Relaxed structures from a DFT study of Ni on Mo's site in MoS2 (P63/mmc)

They can include metastable forms and reference structures, such as a clean host or a free molecule. Learned potentials proposed many of the starting structures, and made any amorphous part.

A periodic cell (Mo17NiS36, charge -1, atomic moments summing to 0.8 μB), relaxed in r2SCAN+rVV10:
54
Lattice="9.5196 0 0 4.7598 8.2442 0 0 0 12.4361" pbc="T T T"
S 9.471 3.751 1.545
S 11.072 6.438 1.516
S 7.901 6.46 1.53
S 1.516 0.897 1.612
S 4.71 0.918 1.557
S 7.971 0.925 1.595
S 3.126 3.635 1.566
S 6.325 3.657 1.551
S 4.75 6.385 1.55
Ni 9.028 2.18 3.039
Mo 3.132 1.793 3.125
Mo 6.305 1.8 3.093
Mo 4.728 4.555 3.105
Mo 11.09 4.633 3.091
Mo 7.917 4.666 3.083
Mo 6.315 7.271 3.131
Mo 9.492 7.335 3.103
Mo 12.68 7.253 3.09
S 8.033 0.94 4.543
S 3.12 3.647 4.647
S 6.344 3.653 4.634
S 9.479 3.706 4.593
S 1.606 0.836 4.699
S 4.744 0.911 4.658
S 4.731 6.378 4.668
S 7.93 6.42 4.683
S 11.081 6.434 4.673
S 3.172 1.826 7.756
S 6.348 1.825 7.758
S 9.522 1.827 7.76
S 4.761 4.571 7.76
S 7.934 4.574 7.761
S 11.107 4.574 7.76
S 6.347 7.324 7.757
S 9.52 7.325 7.76
S 12.695 7.325 7.759
Mo 1.593 0.913 9.313
Mo 4.763 0.916 9.313
Mo 7.941 0.915 9.315
Mo 3.178 3.66 9.315
Mo 6.352 3.661 9.314
Mo 9.525 3.662 9.316
Mo 4.767 6.41 9.313
Mo 7.937 6.412 9.314
Mo 11.112 6.411 9.313
S 3.172 1.824 10.872
S 6.347 1.825 10.869
S 9.524 1.825 10.87
S 4.761 4.572 10.869
S 7.932 4.575 10.868
S 11.109 4.575 10.868
S 6.347 7.324 10.87
S 9.521 7.324 10.868
S 12.696 7.322 10.867

A periodic cell (Mo17NiS36, charge -2), relaxed in r2SCAN+rVV10:
54
Lattice="9.5196 0 0 4.7598 8.2442 0 0 0 12.4361" pbc="T T T"
S 4.764 0.895 1.512
S 7.965 6.404 1.534
S 1.599 0.903 1.614
S 7.942 0.942 1.623
S 3.167 3.665 1.564
S 6.341 3.677 1.559
S 9.482 3.654 1.573
S 4.764 6.427 1.568
S 11.082 6.38 1.551
Ni 9.53 1.215 3.104
Mo 3.24 1.832 3.109
Mo 6.262 1.853 3.111
Mo 4.754 4.586 3.109
Mo 7.907 4.607 3.109
Mo 11.106 4.569 3.111
Mo 6.428 7.293 3.109
Mo 9.517 7.316 3.109
Mo 12.631 7.294 3.108
S 1.593 0.905 4.6
S 7.946 0.946 4.587
S 4.764 6.428 4.65
S 4.759 0.891 4.707
S 3.168 3.665 4.656
S 6.341 3.679 4.66
S 9.485 3.656 4.652
S 7.964 6.404 4.684
S 11.083 6.381 4.666
S 3.173 1.83 7.773
S 6.345 1.83 7.772
S 9.517 1.831 7.769
S 4.757 4.58 7.769
S 7.934 4.575 7.767
S 11.1 4.574 7.766
S 6.343 7.323 7.772
S 9.52 7.326 7.771
S 12.69 7.325 7.771
Mo 1.589 0.917 9.326
Mo 4.763 0.917 9.33
Mo 7.937 0.917 9.327
Mo 3.173 3.666 9.327
Mo 6.349 3.667 9.326
Mo 9.521 3.666 9.328
Mo 4.761 6.412 9.328
Mo 7.936 6.409 9.326
Mo 11.108 6.408 9.328
S 3.17 1.829 10.884
S 6.347 1.829 10.884
S 9.518 1.829 10.884
S 4.757 4.578 10.884
S 7.932 4.574 10.887
S 11.1 4.574 10.888
S 6.345 7.324 10.882
S 9.519 7.321 10.884
S 12.69 7.324 10.885

A periodic cell (Mo17NiS36, charge -4), relaxed in r2SCAN+rVV10:
54
Lattice="9.5196 0 0 4.7598 8.2442 0 0 0 12.4361" pbc="T T T"
S 4.805 0.876 1.504
S 9.533 3.715 1.537
S 7.981 6.405 1.548
S 11.114 6.409 1.537
S 1.605 0.898 1.649
S 3.179 3.626 1.581
S 6.376 3.643 1.575
S 4.793 6.383 1.592
S 7.996 0.929 1.664
Mo 3.29 1.777 3.125
Mo 6.282 1.812 3.133
Mo 4.777 4.549 3.121
Mo 7.961 4.597 3.101
Mo 11.114 4.608 3.104
Mo 6.445 7.247 3.136
Mo 12.655 7.246 3.131
Mo 9.547 7.321 3.121
Ni 9.556 1.119 3.163
S 1.635 0.869 4.63
S 7.965 0.903 4.63
S 9.539 3.617 4.606
S 4.794 0.869 4.749
S 3.165 3.63 4.65
S 6.389 3.658 4.657
S 4.789 6.37 4.671
S 7.996 6.379 4.691
S 11.105 6.388 4.703
S 3.179 1.838 7.785
S 6.346 1.822 7.772
S 9.53 1.841 7.788
S 4.765 4.574 7.771
S 7.928 4.575 7.772
S 11.098 4.578 7.774
S 6.334 7.313 7.787
S 9.521 7.323 7.775
S 12.692 7.337 7.779
Mo 1.607 0.909 9.336
Mo 4.769 0.915 9.338
Mo 7.938 0.937 9.341
Mo 3.181 3.68 9.339
Mo 6.344 3.653 9.339
Mo 9.514 3.687 9.343
Mo 4.758 6.395 9.342
Mo 7.928 6.403 9.342
Mo 11.105 6.405 9.338
S 3.18 1.835 10.894
S 6.343 1.828 10.908
S 9.531 1.838 10.892
S 4.764 4.571 10.91
S 7.923 4.575 10.907
S 11.101 4.58 10.905
S 6.336 7.318 10.899
S 9.523 7.322 10.903
S 12.687 7.336 10.896

A periodic cell (Mo37NiS76, charge -3, atomic moments summing to 0.9 μB), relaxed in r2SCAN+rVV10:
114
Lattice="-11.1062 -8.2442 0 1.5866 -13.7404 0 -3.1732 -5.4962 12.4361" pbc="T T T"
S -9.52 -18.164 1.377
S -6.333 -18.344 1.531
S -7.926 -15.521 1.507
S -9.522 -12.791 1.548
S -6.348 -12.819 1.546
S -3.184 -12.847 1.544
S -1.594 -10.101 1.533
S -6.329 -7.352 1.542
S -3.158 -7.329 1.543
S -0.007 -7.275 1.509
S -4.766 -15.576 1.552
S -1.595 -15.569 1.563
S -11.107 -10.051 1.603
S -7.925 -10.067 1.56
S -4.754 -10.092 1.559
S -4.757 -4.595 1.553
S -1.586 -4.559 1.556
S -8.019 -20.988 1.744
S 0.089 -12.744 1.746
Mo -7.92 -17.373 3.011
Mo -0.009 -9.123 3.013
Mo -6.252 -20.146 3.129
Mo -4.769 -17.412 3.094
Mo -3.188 -14.664 3.118
Mo -9.519 -14.637 3.077
Mo -6.36 -14.644 3.097
Mo -11.106 -11.903 3.123
Mo -7.92 -11.906 3.11
Mo -4.762 -11.932 3.112
Mo -1.675 -11.904 3.131
Mo -6.329 -9.17 3.119
Mo -3.156 -9.162 3.094
Mo -4.745 -6.439 3.104
Mo -1.574 -6.396 3.097
Mo -3.184 -3.669 3.113
Mo -0.051 -14.705 3.166
Mo -9.465 -9.206 3.165
Ni -9.519 -20.737 3.33
S -9.52 -18.517 4.386
S -6.386 -18.299 4.625
S -11.087 -15.591 4.624
S -7.955 -15.597 4.622
S -1.542 -10.055 4.626
S -7.86 -21.112 4.723
S -3.187 -18.339 4.654
S -4.785 -15.587 4.654
S -1.634 -15.609 4.696
S -0.067 -12.868 4.721
S -9.514 -12.831 4.66
S -6.352 -12.836 4.667
S -3.206 -12.844 4.697
S -11.105 -10.096 4.694
S -7.888 -10.108 4.695
S -4.732 -10.088 4.658
S -6.303 -7.347 4.692
S -3.149 -7.335 4.653
S -1.588 -4.585 4.667
S -11.107 -22.901 7.766
S -9.519 -20.152 7.76
S -6.344 -20.151 7.764
S -11.102 -17.404 7.758
S -7.936 -17.405 7.757
S -4.758 -17.402 7.766
S -1.586 -17.401 7.769
S -12.694 -14.655 7.767
S -9.521 -14.654 7.762
S -6.346 -14.656 7.764
S -3.171 -14.655 7.767
S -11.107 -11.908 7.768
S -7.934 -11.907 7.768
S -4.759 -11.906 7.767
S -1.586 -11.908 7.764
S -9.519 -9.161 7.766
S -6.345 -9.158 7.768
S -3.172 -9.157 7.766
S -4.758 -6.41 7.769
Mo -9.521 -23.816 9.325
Mo -11.105 -21.07 9.322
Mo -7.932 -21.068 9.32
Mo -12.69 -18.32 9.32
Mo -9.52 -18.32 9.319
Mo -6.347 -18.32 9.321
Mo -3.172 -18.319 9.325
Mo -11.106 -15.573 9.321
Mo -7.934 -15.573 9.319
Mo -4.759 -15.571 9.322
Mo -1.586 -15.57 9.329
Mo -12.694 -12.824 9.325
Mo -9.521 -12.825 9.325
Mo -6.347 -12.825 9.323
Mo -3.173 -12.825 9.324
Mo -7.933 -10.075 9.325
Mo -4.759 -10.075 9.325
Mo -6.345 -7.326 9.325
Mo -3.173 -7.326 9.326
S -11.105 -22.898 10.886
S -7.933 -22.897 10.881
S -12.691 -20.151 10.88
S -9.517 -20.151 10.877
S -6.347 -20.15 10.879
S -11.105 -17.404 10.877
S -7.933 -17.403 10.876
S -4.759 -17.403 10.883
S -1.586 -17.401 10.885
S -12.691 -14.654 10.883
S -9.519 -14.658 10.879
S -6.347 -14.656 10.88
S -3.173 -14.655 10.886
S -11.108 -11.909 10.885
S -7.933 -11.908 10.881
S -4.76 -11.908 10.88
S -6.345 -9.158 10.882
S -3.17 -9.16 10.881
S -4.759 -6.408 10.886

A periodic cell (Mo37NiS76, charge -1, atomic moments summing to 0.9 μB), relaxed in r2SCAN+rVV10:
114
Lattice="-11.1062 -8.2442 0 1.5866 -13.7404 0 -3.1732 -5.4962 12.4361" pbc="T T T"
S -1.633 -15.595 1.524
S -0.056 -12.857 1.497
S -3.196 -12.82 1.53
S -11.114 -10.088 1.516
S -7.888 -10.115 1.523
S -9.435 -7.395 1.478
S -6.312 -7.335 1.531
S -6.4 -18.297 1.595
S -7.965 -15.609 1.607
S -4.783 -15.575 1.559
S -9.523 -12.834 1.556
S -6.356 -12.834 1.552
S -4.743 -10.076 1.558
S -1.569 -10.035 1.586
S 0.006 -7.356 1.602
S -3.167 -7.316 1.565
S -4.781 -4.575 1.562
S -1.595 -4.579 1.551
S -9.539 -18.542 1.828
Ni -9.496 -20.696 2.871
Mo -9.463 -9.187 3.046
Mo -6.279 -20.145 3.087
Mo -4.779 -17.397 3.125
Mo -3.184 -14.652 3.1
Mo -0.053 -14.666 3.051
Mo -9.529 -14.639 3.144
Mo -6.356 -14.647 3.12
Mo -11.111 -11.898 3.093
Mo -7.933 -11.911 3.107
Mo -4.769 -11.916 3.105
Mo -1.657 -11.861 3.094
Mo -6.338 -9.165 3.098
Mo -3.173 -9.143 3.127
Mo -4.758 -6.409 3.114
Mo -1.588 -6.391 3.122
Mo -3.182 -3.655 3.105
Mo -7.957 -17.39 3.229
Mo -0.033 -9.141 3.218
S -11.001 -20.967 4.464
S -8.006 -21.013 4.485
S -11.111 -10.035 4.609
S -6.342 -18.337 4.698
S -3.177 -18.313 4.667
S -4.765 -15.562 4.67
S -11.128 -15.518 4.71
S -7.93 -15.516 4.709
S -1.591 -15.549 4.653
S -9.533 -12.791 4.672
S -6.352 -12.817 4.67
S -3.182 -12.828 4.666
S -7.931 -10.068 4.653
S -4.767 -10.082 4.662
S -1.624 -10.079 4.706
S -6.338 -7.341 4.667
S -3.175 -7.308 4.677
S -1.589 -4.552 4.663
S -9.534 -18.152 4.847
S -11.105 -22.896 7.77
S -9.519 -20.151 7.773
S -6.349 -20.153 7.77
S -11.106 -17.405 7.771
S -7.931 -17.403 7.771
S -4.758 -17.402 7.773
S -1.584 -17.404 7.772
S -12.693 -14.657 7.774
S -9.518 -14.657 7.772
S -6.343 -14.656 7.775
S -3.171 -14.656 7.773
S -11.105 -11.907 7.771
S -7.932 -11.908 7.772
S -4.757 -11.909 7.773
S -1.582 -11.911 7.772
S -9.52 -9.157 7.769
S -6.346 -9.161 7.77
S -3.172 -9.16 7.772
S -4.759 -6.412 7.771
Mo -9.52 -23.815 9.326
Mo -11.105 -21.069 9.332
Mo -7.934 -21.068 9.329
Mo -12.692 -18.322 9.329
Mo -9.519 -18.32 9.327
Mo -6.346 -18.32 9.328
Mo -3.172 -18.321 9.328
Mo -11.106 -15.575 9.327
Mo -7.931 -15.573 9.329
Mo -4.757 -15.572 9.33
Mo -1.585 -15.573 9.327
Mo -12.692 -12.825 9.329
Mo -9.519 -12.824 9.328
Mo -6.345 -12.824 9.329
Mo -3.171 -12.826 9.33
Mo -7.934 -10.076 9.326
Mo -4.76 -10.078 9.328
Mo -6.347 -7.329 9.325
Mo -3.174 -7.329 9.328
S -11.107 -22.902 10.887
S -7.934 -22.901 10.883
S -12.691 -20.153 10.887
S -9.519 -20.151 10.887
S -6.345 -20.152 10.882
S -11.105 -17.406 10.884
S -7.931 -17.404 10.884
S -4.758 -17.404 10.884
S -1.585 -17.404 10.885
S -12.691 -14.658 10.883
S -9.518 -14.656 10.883
S -6.344 -14.655 10.886
S -3.167 -14.658 10.889
S -11.104 -11.906 10.883
S -7.932 -11.906 10.883
S -4.757 -11.909 10.886
S -6.347 -9.161 10.881
S -3.173 -9.162 10.883
S -4.761 -6.414 10.883

A periodic cell (Mo37NiS76, charge -2), relaxed in r2SCAN+rVV10:
114
Lattice="-11.1062 -8.2442 0 1.5866 -13.7404 0 -3.1732 -5.4962 12.4361" pbc="T T T"
S -9.52 -18.194 1.367
S -6.312 -18.329 1.516
S -4.76 -15.564 1.549
S -7.925 -15.539 1.506
S -9.524 -12.796 1.547
S -6.351 -12.82 1.544
S -3.184 -12.834 1.545
S -1.613 -10.087 1.518
S -6.33 -7.338 1.543
S -3.16 -7.318 1.54
S -0.005 -7.293 1.508
S -1.591 -15.559 1.561
S -7.926 -10.061 1.559
S -4.762 -10.083 1.557
S -11.102 -10.033 1.609
S -4.748 -4.584 1.551
S -1.577 -4.558 1.554
S -8.023 -20.975 1.746
S 0.093 -12.733 1.747
Mo -7.906 -17.405 3.001
Mo -0.021 -9.156 3.003
Mo -6.257 -20.114 3.122
Mo -4.76 -17.4 3.092
Mo -3.182 -14.656 3.116
Mo -9.519 -14.65 3.072
Mo -6.36 -14.647 3.094
Mo -11.101 -11.899 3.122
Mo -7.926 -11.907 3.108
Mo -4.767 -11.924 3.11
Mo -1.673 -11.872 3.125
Mo -6.335 -9.161 3.116
Mo -3.163 -9.149 3.092
Mo -4.743 -6.426 3.103
Mo -1.571 -6.399 3.095
Mo -3.171 -3.663 3.111
Mo -0.059 -14.677 3.166
Mo -9.453 -9.179 3.167
Ni -9.521 -20.722 3.34
S -9.519 -18.587 4.376
S -6.369 -18.286 4.63
S -11.084 -15.614 4.614
S -7.956 -15.618 4.612
S -1.558 -10.043 4.631
S -7.859 -21.112 4.721
S -3.178 -18.327 4.652
S -4.78 -15.575 4.653
S -1.632 -15.603 4.694
S -0.071 -12.868 4.719
S -9.514 -12.838 4.656
S -6.355 -12.838 4.664
S -3.203 -12.829 4.692
S -11.102 -10.084 4.694
S -7.885 -10.108 4.692
S -4.74 -10.079 4.656
S -6.31 -7.33 4.687
S -3.151 -7.324 4.653
S -1.579 -4.585 4.665
S -11.107 -22.902 7.768
S -9.52 -20.152 7.764
S -6.345 -20.151 7.767
S -11.103 -17.405 7.763
S -7.936 -17.407 7.762
S -4.759 -17.403 7.767
S -1.587 -17.403 7.768
S -12.693 -14.657 7.768
S -9.521 -14.656 7.764
S -6.347 -14.657 7.766
S -3.172 -14.656 7.768
S -11.107 -11.908 7.769
S -7.934 -11.908 7.769
S -4.76 -11.907 7.769
S -1.587 -11.908 7.768
S -9.518 -9.162 7.768
S -6.345 -9.159 7.77
S -3.173 -9.159 7.768
S -4.758 -6.411 7.77
Mo -9.52 -23.817 9.325
Mo -11.106 -21.071 9.323
Mo -7.933 -21.069 9.322
Mo -12.692 -18.32 9.323
Mo -9.52 -18.322 9.322
Mo -6.347 -18.32 9.323
Mo -3.172 -18.32 9.324
Mo -11.106 -15.573 9.322
Mo -7.934 -15.574 9.32
Mo -4.76 -15.572 9.323
Mo -1.587 -15.572 9.328
Mo -12.695 -12.825 9.324
Mo -9.521 -12.826 9.325
Mo -6.348 -12.825 9.323
Mo -3.174 -12.826 9.325
Mo -7.933 -10.076 9.326
Mo -4.759 -10.076 9.326
Mo -6.346 -7.327 9.326
Mo -3.173 -7.327 9.327
S -11.106 -22.901 10.884
S -7.933 -22.898 10.88
S -12.692 -20.153 10.88
S -9.518 -20.153 10.878
S -6.347 -20.151 10.879
S -11.106 -17.405 10.878
S -7.933 -17.404 10.878
S -4.758 -17.404 10.882
S -1.586 -17.403 10.882
S -12.691 -14.654 10.883
S -9.519 -14.658 10.879
S -6.348 -14.656 10.879
S -3.174 -14.657 10.884
S -11.109 -11.91 10.883
S -7.933 -11.909 10.881
S -4.761 -11.909 10.88
S -6.346 -9.159 10.882
S -3.171 -9.16 10.882
S -4.759 -6.408 10.885

A periodic cell (Mo37NiS76), relaxed in r2SCAN+rVV10:
114
Lattice="-11.1062 -8.2442 0 1.5866 -13.7404 0 -3.1732 -5.4962 12.4361" pbc="T T T"
S -1.623 -15.602 1.52
S -0.021 -12.869 1.494
S -9.517 -12.846 1.549
S -6.337 -12.847 1.549
S -3.17 -12.827 1.536
S -11.107 -10.105 1.509
S -7.877 -10.135 1.513
S -4.733 -10.083 1.55
S -9.42 -7.428 1.463
S -6.321 -7.343 1.539
S -1.595 -4.588 1.544
S -6.401 -18.32 1.595
S -7.955 -15.612 1.606
S -4.775 -15.587 1.555
S -1.563 -10.046 1.583
S 0.006 -7.351 1.6
S -3.17 -7.325 1.56
S -4.784 -4.583 1.558
S -9.537 -18.519 1.826
Ni -9.455 -20.693 2.874
Mo -0.042 -14.677 3.047
Mo -9.455 -9.21 3.04
Mo -6.307 -20.16 3.088
Mo -4.779 -17.407 3.125
Mo -6.338 -14.657 3.119
Mo -3.172 -14.665 3.097
Mo -9.524 -14.641 3.14
Mo -11.107 -11.911 3.088
Mo -7.923 -11.927 3.101
Mo -4.749 -11.919 3.101
Mo -1.619 -11.864 3.093
Mo -6.333 -9.183 3.094
Mo -3.168 -9.152 3.125
Mo -4.762 -6.416 3.11
Mo -1.598 -6.395 3.119
Mo -3.182 -3.666 3.101
Mo -7.976 -17.391 3.235
Mo -0.014 -9.137 3.219
S -7.982 -21.066 4.505
S -10.972 -20.985 4.469
S -1.58 -15.562 4.65
S -11.103 -10.053 4.605
S -7.921 -10.09 4.649
S -6.347 -18.356 4.698
S -3.177 -18.32 4.666
S -4.753 -15.573 4.671
S -11.133 -15.506 4.709
S -7.92 -15.511 4.708
S -9.526 -12.797 4.668
S -6.334 -12.823 4.665
S -3.157 -12.832 4.655
S -4.76 -10.088 4.663
S -1.614 -10.084 4.705
S -6.346 -7.352 4.654
S -3.181 -7.316 4.677
S -1.589 -4.557 4.66
S -9.537 -18.133 4.846
S -11.105 -22.895 7.766
S -6.349 -20.153 7.769
S -9.519 -20.15 7.772
S -11.107 -17.404 7.772
S -7.931 -17.402 7.772
S -4.759 -17.403 7.771
S -1.585 -17.404 7.769
S -12.693 -14.656 7.771
S -9.517 -14.657 7.77
S -6.343 -14.655 7.772
S -3.171 -14.655 7.77
S -11.106 -11.906 7.768
S -7.931 -11.908 7.769
S -4.757 -11.909 7.771
S -1.582 -11.91 7.77
S -9.52 -9.156 7.766
S -6.346 -9.16 7.768
S -3.172 -9.161 7.771
S -4.76 -6.411 7.77
Mo -9.52 -23.813 9.322
Mo -11.104 -21.068 9.329
Mo -7.934 -21.067 9.327
Mo -12.692 -18.321 9.327
Mo -9.518 -18.318 9.326
Mo -6.345 -18.32 9.326
Mo -3.171 -18.319 9.325
Mo -11.105 -15.572 9.325
Mo -7.93 -15.571 9.327
Mo -4.756 -15.57 9.327
Mo -1.584 -15.571 9.323
Mo -12.691 -12.823 9.325
Mo -9.518 -12.823 9.323
Mo -6.344 -12.823 9.326
Mo -3.17 -12.825 9.327
Mo -7.934 -10.075 9.323
Mo -4.759 -10.077 9.325
Mo -6.347 -7.328 9.324
Mo -3.173 -7.328 9.325
S -11.107 -22.902 10.883
S -7.935 -22.901 10.88
S -12.691 -20.153 10.885
S -9.519 -20.151 10.884
S -6.346 -20.152 10.881
S -11.106 -17.404 10.882
S -7.931 -17.403 10.883
S -4.758 -17.403 10.881
S -1.584 -17.402 10.88
S -12.692 -14.657 10.879
S -9.518 -14.654 10.88
S -6.343 -14.654 10.883
S -3.167 -14.657 10.884
S -11.104 -11.905 10.878
S -7.933 -11.906 10.88
S -4.757 -11.908 10.882
S -6.347 -9.161 10.879
S -3.174 -9.161 10.88
S -4.761 -6.413 10.879

A periodic cell (Mo37NiS76, charge -1, atomic moments summing to 0.8 μB), relaxed in r2SCAN+rVV10:
114
Lattice="-11.1062 -8.2442 0 1.5866 -13.7404 0 -3.1732 -5.4962 12.4361" pbc="T T T"
S -1.636 -15.598 1.523
S -0.057 -12.858 1.494
S -3.198 -12.824 1.53
S -11.113 -10.087 1.514
S -7.888 -10.113 1.52
S -9.438 -7.39 1.48
S -6.313 -7.335 1.531
S -1.596 -4.58 1.549
S -6.397 -18.294 1.596
S -7.964 -15.605 1.605
S -4.786 -15.577 1.56
S -9.524 -12.833 1.557
S -6.355 -12.834 1.553
S -4.742 -10.077 1.556
S -1.564 -10.035 1.588
S 0.008 -7.354 1.604
S -3.165 -7.32 1.565
S -4.781 -4.581 1.562
S -9.533 -18.538 1.83
Ni -9.5 -20.698 2.872
Mo -0.06 -14.667 3.047
Mo -9.464 -9.185 3.044
Mo -6.279 -20.141 3.089
Mo -4.774 -17.398 3.126
Mo -3.187 -14.656 3.1
Mo -9.528 -14.637 3.144
Mo -6.357 -14.646 3.121
Mo -11.115 -11.896 3.092
Mo -7.934 -11.909 3.106
Mo -4.767 -11.916 3.106
Mo -1.656 -11.867 3.093
Mo -6.338 -9.167 3.098
Mo -3.174 -9.148 3.127
Mo -4.757 -6.415 3.114
Mo -1.591 -6.389 3.123
Mo -3.186 -3.66 3.105
Mo -7.951 -17.383 3.229
Mo -0.025 -9.14 3.22
S -8.009 -21.011 4.484
S 0.102 -12.73 4.467
S -11.112 -10.032 4.606
S -6.34 -18.336 4.699
S -3.176 -18.317 4.669
S -4.765 -15.563 4.671
S -1.592 -15.554 4.652
S -11.129 -15.514 4.712
S -7.93 -15.512 4.712
S -9.534 -12.787 4.67
S -6.351 -12.813 4.67
S -3.181 -12.829 4.666
S -7.933 -10.065 4.653
S -4.768 -10.081 4.664
S -1.619 -10.08 4.705
S -6.34 -7.343 4.668
S -3.175 -7.312 4.679
S -1.59 -4.549 4.664
S -9.53 -18.148 4.846
S -11.105 -22.897 7.769
S -9.52 -20.151 7.773
S -6.349 -20.153 7.77
S -11.107 -17.405 7.772
S -7.931 -17.404 7.771
S -4.758 -17.403 7.774
S -1.585 -17.404 7.772
S -12.693 -14.656 7.773
S -9.518 -14.657 7.772
S -6.343 -14.656 7.775
S -3.171 -14.656 7.773
S -11.106 -11.907 7.771
S -7.931 -11.909 7.772
S -4.757 -11.91 7.774
S -1.583 -11.911 7.772
S -9.52 -9.157 7.768
S -6.346 -9.161 7.77
S -3.172 -9.161 7.772
S -4.759 -6.412 7.772
Mo -9.52 -23.815 9.325
Mo -11.104 -21.069 9.331
Mo -7.934 -21.068 9.329
Mo -12.692 -18.322 9.329
Mo -9.519 -18.319 9.327
Mo -6.346 -18.32 9.328
Mo -3.171 -18.32 9.329
Mo -11.105 -15.574 9.327
Mo -7.93 -15.573 9.329
Mo -4.756 -15.571 9.331
Mo -1.584 -15.572 9.327
Mo -12.691 -12.824 9.328
Mo -9.518 -12.823 9.327
Mo -6.344 -12.824 9.329
Mo -3.17 -12.826 9.33
Mo -7.934 -10.075 9.326
Mo -4.759 -10.077 9.328
Mo -6.347 -7.329 9.325
Mo -3.173 -7.329 9.328
S -11.107 -22.903 10.887
S -7.934 -22.901 10.883
S -12.691 -20.154 10.887
S -9.519 -20.151 10.886
S -6.346 -20.153 10.882
S -11.105 -17.405 10.883
S -7.932 -17.404 10.884
S -4.758 -17.404 10.884
S -1.584 -17.404 10.884
S -12.691 -14.658 10.883
S -9.518 -14.656 10.882
S -6.344 -14.656 10.886
S -3.167 -14.659 10.888
S -11.104 -11.906 10.882
S -7.932 -11.907 10.883
S -4.757 -11.909 10.885
S -6.347 -9.161 10.881
S -3.173 -9.161 10.884
S -4.761 -6.414 10.882

A periodic cell (Mo37NiS76, charge +1, atomic moments summing to 0.9 μB), relaxed in r2SCAN+rVV10:
114
Lattice="-11.1062 -8.2442 0 1.5866 -13.7404 0 -3.1732 -5.4962 12.4361" pbc="T T T"
S -1.617 -15.604 1.525
S -0.014 -12.866 1.5
S -3.178 -12.836 1.538
S -11.11 -10.115 1.51
S -7.889 -10.131 1.52
S -9.442 -7.421 1.468
S -6.325 -7.346 1.542
S -1.598 -4.594 1.547
S -6.408 -18.324 1.603
S -7.953 -15.608 1.609
S -4.774 -15.594 1.559
S -9.518 -12.848 1.553
S -6.34 -12.845 1.554
S -4.738 -10.084 1.552
S -1.556 -10.057 1.596
S 0.007 -7.352 1.603
S -3.173 -7.334 1.562
S -4.785 -4.586 1.559
S -9.531 -18.484 1.798
Ni -9.461 -20.626 2.872
Mo -9.477 -9.208 3.046
Mo -6.325 -20.183 3.088
Mo -4.781 -17.416 3.128
Mo -6.336 -14.659 3.122
Mo -3.171 -14.67 3.101
Mo -0.027 -14.682 3.054
Mo -9.524 -14.643 3.145
Mo -11.11 -11.915 3.093
Mo -7.928 -11.926 3.105
Mo -4.752 -11.916 3.105
Mo -1.614 -11.898 3.094
Mo -6.339 -9.183 3.098
Mo -3.17 -9.161 3.128
Mo -4.764 -6.417 3.113
Mo -1.602 -6.402 3.122
Mo -3.182 -3.671 3.104
Mo -7.98 -17.38 3.237
Mo -0.004 -9.125 3.23
S -7.997 -21.057 4.519
S -10.974 -20.989 4.49
S -11.106 -10.062 4.617
S -6.357 -18.361 4.698
S -3.179 -18.324 4.671
S -4.753 -15.581 4.674
S -1.576 -15.565 4.651
S -11.135 -15.5 4.716
S -7.917 -15.507 4.713
S -9.527 -12.799 4.675
S -6.336 -12.822 4.668
S -3.161 -12.841 4.658
S -7.932 -10.087 4.652
S -4.764 -10.089 4.669
S -1.606 -10.095 4.705
S -6.352 -7.353 4.655
S -3.184 -7.324 4.68
S -1.593 -4.563 4.665
S -9.535 -18.106 4.867
S -11.105 -22.895 7.769
S -6.349 -20.154 7.772
S -9.519 -20.15 7.777
S -11.107 -17.403 7.776
S -7.931 -17.402 7.777
S -4.76 -17.403 7.774
S -1.585 -17.403 7.77
S -12.692 -14.656 7.773
S -9.517 -14.657 7.775
S -6.344 -14.656 7.776
S -3.171 -14.655 7.772
S -11.105 -11.906 7.771
S -7.931 -11.908 7.772
S -4.757 -11.909 7.773
S -1.582 -11.91 7.773
S -9.52 -9.156 7.77
S -6.347 -9.16 7.771
S -3.171 -9.161 7.773
S -4.76 -6.412 7.771
Mo -9.521 -23.814 9.325
Mo -11.104 -21.068 9.331
Mo -7.934 -21.068 9.331
Mo -12.692 -18.321 9.329
Mo -9.518 -18.318 9.33
Mo -6.345 -18.32 9.329
Mo -3.172 -18.32 9.326
Mo -11.105 -15.572 9.329
Mo -7.93 -15.572 9.332
Mo -4.756 -15.571 9.329
Mo -1.584 -15.57 9.324
Mo -12.692 -12.823 9.326
Mo -9.518 -12.823 9.326
Mo -6.344 -12.823 9.329
Mo -3.17 -12.825 9.329
Mo -7.934 -10.075 9.326
Mo -4.759 -10.077 9.326
Mo -6.347 -7.329 9.326
Mo -3.173 -7.328 9.326
S -11.108 -22.902 10.884
S -7.935 -22.902 10.882
S -12.692 -20.154 10.886
S -9.519 -20.151 10.887
S -6.345 -20.153 10.883
S -11.106 -17.404 10.885
S -7.93 -17.404 10.886
S -4.757 -17.404 10.882
S -1.585 -17.402 10.88
S -12.692 -14.657 10.881
S -9.518 -14.654 10.883
S -6.342 -14.655 10.885
S -3.167 -14.657 10.885
S -11.105 -11.906 10.88
S -7.933 -11.907 10.882
S -4.757 -11.908 10.884
S -6.347 -9.161 10.88
S -3.174 -9.161 10.881
S -4.761 -6.413 10.88
